Relaxed structures: C10H8Br2F2N2Pt

In C10H8Br2F2N2Pt at 0.5 GPa, every Pt atom was replaced by Ni or Pd. Each began in the structure of C10H8Br2F2N2Pt, and the atoms and the lattice relaxed at 0.5 GPa within its symmetry.

C10H8Br2F2N2Pt (P-1), at 0.5 GPa, relaxed in r2SCAN+rVV10:
{"group": "P-1", "cell": {"a": 6.613, "b": 7.267, "c": 7.365, "alpha": 105.71, "beta": 114.88, "gamma": 101.16}, "sites": [["Br", "2i", 0.3285, 0.8855, 0.1675], ["C", "2i", 0.1672, 0.2073, 0.4634], ["C", "2i", 0.1825, 0.4308, 0.2924], ["C", "2i", 0.2521, 0.3703, 0.6572], ["C", "2i", 0.2744, 0.5975, 0.4853], ["C", "2i", 0.3122, 0.5696, 0.6744], ["F", "2i", 0.2727, 0.3299, 0.8299], ["H", "2i", 0.1302, 0.0516, 0.451], ["H", "2i", 0.1503, 0.448, 0.1424], ["H", "2i", 0.3189, 0.7494, 0.4869], ["H", "2i", 0.3827, 0.6967, 0.8281], ["N", "2i", 0.1314, 0.2388, 0.2825], ["Pt", "1a", 0, 0, 0]]}

C10H8Br2F2N2Ni (P-1), at 0.5 GPa, relaxed in r2SCAN+rVV10:
{"group": "P-1", "cell": {"a": 6.784, "b": 6.996, "c": 7.257, "alpha": 104.04, "beta": 117.27, "gamma": 99.7}, "sites": [["Br", "2i", 0.3284, 0.8992, 0.1531], ["C", "2i", 0.1616, 0.1905, 0.4511], ["C", "2i", 0.1808, 0.4227, 0.2755], ["C", "2i", 0.2436, 0.3548, 0.6464], ["C", "2i", 0.271, 0.591, 0.4701], ["C", "2i", 0.3039, 0.5591, 0.6621], ["F", "2i", 0.2617, 0.3107, 0.8225], ["H", "2i", 0.125, 0.0307, 0.441], ["H", "2i", 0.1516, 0.4434, 0.1232], ["H", "2i", 0.3182, 0.747, 0.471], ["H", "2i", 0.3714, 0.6872, 0.8168], ["N", "2i", 0.1281, 0.2258, 0.2672], ["Ni", "1a", 0, 0, 0]]}

C10H8Br2F2N2Ni (P-1), at 0.5 GPa, relaxed in rVV10:
{"group": "P-1", "cell": {"a": 6.856, "b": 7.042, "c": 7.23, "alpha": 103.53, "beta": 117.05, "gamma": 100.02}, "sites": [["Br", "2i", 0.332, 0.9009, 0.1532], ["C", "2i", 0.1632, 0.1915, 0.4554], ["C", "2i", 0.1806, 0.4235, 0.2754], ["C", "2i", 0.2447, 0.3554, 0.6505], ["C", "2i", 0.2702, 0.5911, 0.4703], ["C", "2i", 0.3039, 0.5591, 0.6645], ["F", "2i", 0.2639, 0.3107, 0.8306], ["H", "2i", 0.1277, 0.0325, 0.4472], ["H", "2i", 0.1513, 0.4447, 0.1218], ["H", "2i", 0.3166, 0.7467, 0.4695], ["H", "2i", 0.371, 0.6868, 0.8192], ["N", "2i", 0.1286, 0.2265, 0.2686], ["Ni", "1a", 0, 0, 0]]}

C10H8Br2F2N2Pd (P-1), at 0.5 GPa, relaxed in r2SCAN+rVV10:
{"group": "P-1", "cell": {"a": 6.647, "b": 7.228, "c": 7.317, "alpha": 104.81, "beta": 114.9, "gamma": 101.69}, "sites": [["Br", "2i", 0.3316, 0.8882, 0.1653], ["C", "2i", 0.1677, 0.2041, 0.4641], ["C", "2i", 0.1835, 0.4308, 0.2919], ["C", "2i", 0.25, 0.3658, 0.6575], ["C", "2i", 0.274, 0.5966, 0.4845], ["C", "2i", 0.3094, 0.5661, 0.6736], ["F", "2i", 0.2692, 0.3234, 0.8308], ["H", "2i", 0.1331, 0.0478, 0.4529], ["H", "2i", 0.1519, 0.4501, 0.1415], ["H", "2i", 0.319, 0.7497, 0.4857], ["H", "2i", 0.3775, 0.6923, 0.8269], ["N", "2i", 0.133, 0.2384, 0.2834], ["Pd", "1a", 0, 0, 0]]}

C10H8Br2F2N2Pd (P-1), at 0.5 GPa, relaxed in rVV10:
{"group": "P-1", "cell": {"a": 6.694, "b": 7.256, "c": 7.317, "alpha": 104.34, "beta": 102.7, "gamma": 113.82}, "sites": [["Br", "2i", 0.3331, 0.1662, 0.8902], ["C", "2i", 0.1706, 0.47, 0.2058], ["C", "2i", 0.1828, 0.2929, 0.4312], ["C", "2i", 0.2524, 0.6634, 0.3666], ["C", "2i", 0.2728, 0.4859, 0.5959], ["C", "2i", 0.3095, 0.6775, 0.5656], ["F", "2i", 0.2744, 0.8415, 0.3239], ["H", "2i", 0.1386, 0.4612, 0.0511], ["H", "2i", 0.1503, 0.141, 0.4509], ["H", "2i", 0.3164, 0.4853, 0.7481], ["H", "2i", 0.3769, 0.8309, 0.691], ["N", "2i", 0.1338, 0.2861, 0.2395], ["Pd", "1a", 0, 0, 0]]}
